Relaxed structures: WMo

In WMo, every W atom was replaced by Al, Ti or Ta. Each began in the structure of WMo, and the atoms and the lattice relaxed within its symmetry.

AlMo (Cmmm), relaxed in PBEsol (our DFT code):
{"group": "Cmmm", "cell": {"a": 3.261, "b": 4.314, "c": 4.245}, "sites": [["Al", "2a", 0, 0, 0], ["Mo", "2c", 0, 0.5, 0.5]]}

TaMo (Cmmm), held on the lattice of WMo, relaxed in PBEsol (our DFT code):
{"group": "Cmmm", "cell": {"a": 3.144, "b": 4.444, "c": 4.441}, "sites": [["Mo", "2c", 0, 0.5, 0.5], ["Ta", "2a", 0, 0, 0]]}

TaMo (Cmmm), held on the lattice of WMo, relaxed in r2SCAN (our DFT code):
{"group": "Cmmm", "cell": {"a": 3.16, "b": 4.472, "c": 4.465}, "sites": [["Mo", "2c", 0, 0.5, 0.5], ["Ta", "2a", 0, 0, 0]]}

TaMo (Cmmm), held on the lattice of WMo, relaxed in LDA (SIESTA):
{"group": "Cmmm", "cell": {"a": 3.128, "b": 4.418, "c": 4.42}, "sites": [["Mo", "2c", 0, 0.5, 0.5], ["Ta", "2a", 0, 0, 0]]}
